Computed properties of InPd2Sb (P-6m2)

InPd2Sb was derived from InCu2Sb (P-6m2; itself made from SnCu by substitution) by replacing Cu by Pd.

How was it computed?
The DFT code relaxed the cell in PBEsol, with the DFT code's soft PAW datasets, plane waves to 420 eV, Gaussian smearing of 0.1 eV. A copy was also relaxed with the machine-learned potential PET-MAD-S 1.6.

Computing times, on virtual CPUs of a shared Intel Xeon (Granite Rapids) server
Method | k-points | One run
PBEsol | 10×10×7 | 45 s on 1 CPU
PET-MAD-S 1.6 | n/a | under 1 s on 1 CPU
One run is the wall time to compute the 4-atom cell from scratch, at fixed geometry with those k-points, plus any analysis of its bands, orbitals and charges, which differs between methods.

The plasma energy is the unscreened one, from the bands' slopes on the Fermi surface, which was sampled on a fine grid of its own, and not on the k-mesh. It is not the plasmon's energy, which is shifted by transitions between bands. Among metals that have been measured, Drude fits to optical data mostly come within 10% of such values for simple and noble metals. They are up to about 40% lower for transition metals and their compounds, and lower still for strongly correlated ones. The mean over directions is a root mean square, and can be far from the value in any one direction: here the values in the basal plane and along c differ by a factor of up to 1.6. The resistivity is only the part that phonons cause in a perfect, ordered crystal, by the Boltzmann equation with harmonic phonons and no thermal expansion. In tests, half of 39 compounds measured 1.2 to 2 times PBEsol's, in part from their defects. A third measured more, carbides often several times as much, and a few somewhat less. The mean over directions is the inverse of the mean conductivity, and is near a polycrystal's value.

Where are the atoms?
{"space_group": "P-6m2 (No. 187)", "abc_angstrom": [4.067, 4.067, 5.524], "angles": [90, 90, 120], "sites": [["Pd", "2i", 0.6667, 0.3333, 0.2462], ["In", "1d", 0.3333, 0.6667, 0.5], ["Sb", "1a", 0, 0, 0]]}

What is known of its stability?
At 0 K, PBEsol finds no imaginary vibration in a supercell of 72 atoms.

What does the calculation predict?
Formation energy (eV/atom): PBEsol gives −0.460, PET-MAD-S 1.6 gives −0.486
Volume per atom (Å³): PBEsol gives 19.79, PET-MAD-S 1.6 gives 20.25
Resistivity from phonons at 300 K (mean over directions), in μΩ cm: PBEsol gives 14.5
Drude plasma energy (mean over directions), in eV: PBEsol gives 6.52

It has no band gap in PBEsol.